Crystal record: Mn3InSn (Pnma)

The starting structure is that of Mn3Sn2 (Pnma), with the Sn on one of its sites replaced by In.

Method
VASP relaxed the atoms and the lattice in PBE, with PBE PAW potentials (Mn_pv, In_d, Sn_d), a 520 eV cutoff, Gaussian smearing of 0.1 eV and 4×5×3 k-points along the computed cell's own vectors. The spins are collinear and spin–orbit coupling is left out, so no moment has an orbital part. An atom's moment is the part within a sphere round it, so the atoms' moments needn't add up to the cell's. In a test, such moments on V to Ni lay typically 0.2 to 0.4 μB from measured ordered moments. In a test, a search of spin orders like the one below ended with antiparallel spins for three in four known antiferromagnets, and with parallel ones for seven in eight ferromagnets.

Computing times, on virtual CPUs of a shared Intel Xeon server
Method | k-points | Work | Runs | Total CPU time
PBE (VASP) | 4×5×3 | 1 cell of 20 atoms, relaxed | 9 | 10 h
A total includes any relaxation, mostly from another method's geometry, and further runs for band edges, spin states, other properties or references, whose cells and meshes can differ.

The PBE formation energy is against the pure elements, each relaxed by the same method, and has no fitted corrections. In a test on known compounds, such values lay typically 0.05 eV per atom from measured enthalpies, and over 0.18 in one case of ten.

Results
Net spin moment of the 20-atom cell: PBE gives 9.53 μB
Formation energy: PBE gives 0.157 eV/atom
Volume: PBE gives 17.17 Å³ per atom

In PBE the state given has antiparallel spins that don't cancel, and no gap or one of under 0.1 eV. Its spins started with sizes of 4 μB on Mn. The crystal was first relaxed from a start with parallel spins, and two other patterns of signs were then tried at that geometry. The lower lay 4 meV per atom of Mn below the first state, so it was relaxed in its turn and is the one given. The first had parallel spins, with a net moment of 35.36 μB for this cell. So small a difference leaves the true order open. The relaxation kept the symmetry of the atoms and their starting spins. Any distortions of under 0.02 Å were then averaged out.

As the formation energy is positive, the crystal is unstable against its elements in this method.

Structure
The crystal is orthorhombic (Pnma). Its 20-atom cell in POSCAR format:
Mn3InSn
1.0
7.4215 0 0
0 5.4364 0
0 0 8.5136
Mn In Sn
12 4 4
Direct
0.2863 0.5096 0.8712
0.5899 0.75 0.8776
0.9101 0.25 0.3776
0.4101 0.25 0.1224
0.7863 0.9904 0.6288
0.2137 0.4904 0.3712
0.7863 0.5096 0.6288
0.7137 0.0096 0.1288
0.0899 0.75 0.6224
0.2137 0.0096 0.3712
0.2863 0.9904 0.8712
0.7137 0.4904 0.1288
0.9548 0.75 0.9228
0.4548 0.75 0.5772
0.5452 0.25 0.4228
0.0452 0.25 0.0772
0.1141 0.25 0.6481
0.6141 0.25 0.8519
0.3859 0.75 0.1481
0.8859 0.75 0.3519

Spin moments in μB, in the same order of atoms:
PBE: 2.77 −3.00 −3.00 −3.00 2.77 2.77 2.77 2.77 −3.00 2.77 2.77 2.77 −0.09 −0.09 −0.09 −0.09 −0.09 −0.09 −0.09 −0.09